Crystal record: Zn3CS (Pmmm)

This crystal was built from Zn3CSe (Cmme; itself made from Zn3P2 by substitution) by replacing Se by S.

Structure relaxed by LDA in the program VASP. Relaxed separately: the machine-learned potential MACE-MPA-0.

Computing times, on virtual CPUs of a shared server
Method | k-points | One run
LDA (VASP) | 10×9×6 | 1.8 min on 1 CPU
MACE-MPA-0 | n/a | under 1 s on 1 CPU
One run is the wall time to compute the 5-atom cell from scratch, at fixed geometry with those k-points, plus any analysis of its bands, orbitals and charges, which differs between methods.

A machine-learned potential finds that this structure, once disturbed, distorts and gains at least 89 meV per atom. The density of states is a broadened average over interpolated bands, and can be 20% or more from the value at the Fermi level itself. The formation energy's elemental references include diamond-cubic C and the S8 molecule.

Property | Method and value
Formation energy (eV/atom) | LDA gives 0.197, MACE-MPA-0 gives 0.246
Volume per atom (Å³) | LDA gives 14.35, MACE-MPA-0 gives 15.73
Bulk modulus (GPa) | MACE-MPA-0 gives 54
Density of states at E_F (states/eV per atom) | LDA gives 0.07

It has no band gap in LDA.

At 0 K, MACE-MPA-0 finds it unstable, with imaginary vibration at the zone centre (down to 42i cm⁻¹). In LDA it is unstable against its elements.

The crystal is orthorhombic (Pmmm). Its primitive cell in fractional coordinates:
a, b, c = 3.434, 3.746, 5.578 Å; α, β, γ = 90°, 90°, 90°
C 0 0 0
Zn 0 0.5 0
Zn 0.5 0 0.2353
Zn 0.5 0 0.7647
S 0.5 0.5 0.5